Na2MgC2O6 (R-3m)

This crystal was modelled from K2MgC2O6 (C2/m) by replacing K by Na.

How was it computed?
The geometry is from HSE06 (VASP, 520 eV cutoff) under symmetry constraints. Values from r2SCAN (VASP) follow a separate relaxation.

Computing times, on virtual CPUs of a shared Intel Xeon server
Method | k-points | One run
HSE06 (VASP) | 3×3×3 | 4.6 min on 4 CPUs
r2SCAN (VASP) | 6×6×6 | 3.2 min on 1 CPU
TPSS (VASP) | 6×6×6 | 3.6 min on 1 CPU
revM11 (VASP) | 4×4×4 | 8.4 min on 16 CPUs
HSE06+BSE (VASP) | 6×6×6 | 13 min on 16 CPUs
One run is the wall time to compute the 11-atom cell from scratch, at fixed geometry with those k-points, plus any analysis of its bands, orbitals and charges, which differs between methods. Semilocal runs correct the energies, forces and stresses of HSE06 (VASP) for a coarse k-mesh, and a single run's time leaves them out. The time of a method with +BSE in its name includes its semilocal bands and screening, but not the run whose gap it borrows.

A machine-learned potential finds that this structure, once disturbed, distorts and gains at least 19 meV per atom. The formation energy's elemental references include diamond-cubic C. The HSE06 k-mesh is coarse, which can put its gap about 0.05 eV off.

What does the calculation predict?
Property | Method and value
Band gap (eV) | HSE06 gives 5.52, r2SCAN gives 4.18
Formation energy (eV/atom) | HSE06 gives −1.960, r2SCAN gives −2.056
Volume per atom (Å³) | HSE06 gives 10.71, r2SCAN gives 10.50
Harmonic-mean electron mass (m_e) | r2SCAN gives 0.878

In HSE06 the gap is direct; the valence edge is mainly O p; the conduction edge is mainly C p and O p. revM11 typically makes a semiconductor's gap 4.3 eV too wide. The hybrid revM11 in the program VASP disagrees on the band gap, giving 11.04 eV. Excitons were added by the Bethe-Salpeter equation (HSE06+BSE, in VASP), on PBEsol bands moved rigidly to the gap of HSE06. In tests, such excitons' binding energies lay up to 35% above those of published calculations. The ions are held still. In a polar crystal their screening weakens the real binding, at times severalfold if it is well under 1 eV. The equation's k-mesh and limited bands can put its refractive index 5% off, or 10% near the absorption edge. HSE06's gap is often 1 to 3 eV too narrow in a wide-gap crystal, and about 1 eV in a thin film, which puts the excitons too low by as much, and an index up to 15% too high. In HSE06+BSE, the lowest direct exciton's binding energy is 2.30 eV and the mean refractive index at 589 nm is 1.64. The binding energy counts from the smallest direct gap, and that exciton is dark or weak.

What has been measured?
A sample of this composition has been made, with a cell that fits R-3 (Golubkova et al., 2015).

What is known of its stability?
At 0 K, PBEsol in the program VASP finds it unstable, with imaginary vibration at the zone centre (down to 146i cm⁻¹).

Where are the atoms?
The crystal is trigonal (R-3m). Its primitive cell in POSCAR format:
Na2MgC2O6
1.0
4.3226 -2.4961 0.0808
4.3226 2.4961 0.0808
-2.9838 0 5.4047
C O Mg Na
2 6 1 2
Direct
0.4109 0.4109 0.2326
0.5891 0.5891 0.7674
0.264 0.264 0.2367
0.736 0.736 0.7633
0.736 0.2912 0.7633
0.264 0.7088 0.2367
0.7088 0.264 0.2367
0.2912 0.736 0.7633
0 0 0
0.2084 0.2084 0.6252
0.7916 0.7916 0.3748